Relaxed structures: NbWAl10

One point defect at a time was put into NbWAl10: Nb-on-Al antisite (site 1 of 5); Al vacancy (site 3 of 5). The perfect cell has 36 atoms. Its lattice was held, and the atoms relaxed.

A neutral Nb-on-Al antisite (site 1 of 5) in NbWAl10 (P312), 36-atom cell, relaxed in PBE (GPAW):
{"group": "R32", "cell": {"a": 8.592, "c": 26.883}, "sites": [["Al", "3b", 0, 0, 0.5], ["Al", "6c", 0, 0, 0.1684], ["Al", "6c", 0, 0, 0.3342], ["Al", "9d", 0, 0.3343, 0], ["Al", "9e", 0, 0.6659, 0.5], ["Al", "18f", 0.1066, 0.5515, 0.7512], ["Al", "18f", 0.107, 0.2221, 0.7506], ["Al", "18f", 0.1099, 0.5532, 0.0846], ["Nb", "3a", 0, 0, 0], ["Nb", "9d", 0, 0.6628, 0], ["W", "9e", 0, 0.3344, 0.5]]}

A neutral Al vacancy (site 3 of 5) in NbWAl10 (P312), 36-atom cell, relaxed in PBE (GPAW):
{"group": "R32", "cell": {"a": 8.592, "c": 26.883}, "sites": [["Al", "6c", 0, 0, 0.1674], ["Al", "9d", 0, 0.3325, 0], ["Al", "9d", 0, 0.6676, 0], ["Al", "9e", 0, 0.6578, 0.5], ["Al", "18f", 0.0973, 0.8807, 0.5835], ["Al", "18f", 0.1046, 0.2192, 0.917], ["Al", "18f", 0.1084, 0.2191, 0.251], ["Nb", "9e", 0, 0.3179, 0.5], ["W", "3a", 0, 0, 0], ["W", "6c", 0, 0, 0.3337]]}
